Relaxed structures: BiFeO3

Shear strain was applied to BiFeO3 between [1-100] and [0001]. The strain is the decrease of the right angle between them, in hundredths of a radian. Only the atoms relaxed in the strained cells.

BiFeO3 (R3c), +2.25% shear strain between [1-100] and [0001], spin-polarized, relaxed in r2SCAN (VASP):
{"group": "Cc", "cell": {"a": 9.656, "b": 5.574, "c": 5.565, "beta": 124.03}, "sites": [["Bi", "4a", 0.251, 0.2518, 0.4962], ["Fe", "4a", 0.473, 0.2493, 0.1653], ["O", "4a", 0.2098, 0.3179, 0.8584], ["O", "4a", 0.4138, 0.021, 0.3581], ["O", "4a", 0.4793, 0.4515, 0.8528]]}

BiFeO3 (R3c), +2.25% shear strain between [1-100] and [0001], spin-polarized, relaxed in PBEsol (VASP):
{"group": "Cc", "cell": {"a": 9.607, "b": 5.546, "c": 5.5, "beta": 124.31}, "sites": [["Bi", "4a", 0.247, 0.2514, 0.4866], ["Fe", "4a", 0.4738, 0.2497, 0.1684], ["O", "4a", 0.2107, 0.3231, 0.8608], ["O", "4a", 0.4121, 0.0232, 0.3596], ["O", "4a", 0.4833, 0.4488, 0.8555]]}

BiFeO3 (R3c), +4.5% shear strain between [1-100] and [0001], spin-polarized, relaxed in r2SCAN (VASP):
{"group": "Cc", "cell": {"a": 9.658, "b": 5.574, "c": 5.506, "beta": 123.16}, "sites": [["Bi", "4a", 0.2532, 0.2536, 0.4961], ["Fe", "4a", 0.4745, 0.2485, 0.1656], ["O", "4a", 0.2087, 0.3175, 0.8603], ["O", "4a", 0.4139, 0.0207, 0.3595], ["O", "4a", 0.4766, 0.4507, 0.8493]]}

BiFeO3 (R3c), +4.5% shear strain between [1-100] and [0001], spin-polarized, relaxed in PBEsol (VASP):
{"group": "Cc", "cell": {"a": 9.609, "b": 5.546, "c": 5.441, "beta": 123.44}, "sites": [["Bi", "4a", 0.2486, 0.2528, 0.4866], ["Fe", "4a", 0.4749, 0.2492, 0.1684], ["O", "4a", 0.2098, 0.3228, 0.863], ["O", "4a", 0.4124, 0.0227, 0.3605], ["O", "4a", 0.4813, 0.4475, 0.8523]]}

BiFeO3 (R3c), +6.75% shear strain between [1-100] and [0001], spin-polarized, relaxed in r2SCAN (VASP):
{"group": "Cc", "cell": {"a": 9.661, "b": 5.574, "c": 5.447, "beta": 122.28}, "sites": [["Bi", "4a", 0.2552, 0.2552, 0.496], ["Fe", "4a", 0.476, 0.2476, 0.166], ["O", "4a", 0.2075, 0.3171, 0.862], ["O", "4a", 0.4142, 0.0201, 0.3606], ["O", "4a", 0.4741, 0.4503, 0.8462]]}

BiFeO3 (R3c), +6.75% shear strain between [1-100] and [0001], spin-polarized, relaxed in PBEsol (VASP):
{"group": "Cc", "cell": {"a": 9.612, "b": 5.546, "c": 5.382, "beta": 122.57}, "sites": [["Bi", "4a", 0.2502, 0.2542, 0.4866], ["Fe", "4a", 0.476, 0.2486, 0.1684], ["O", "4a", 0.2088, 0.3222, 0.8653], ["O", "4a", 0.4128, 0.0221, 0.3615], ["O", "4a", 0.4791, 0.4467, 0.849]]}
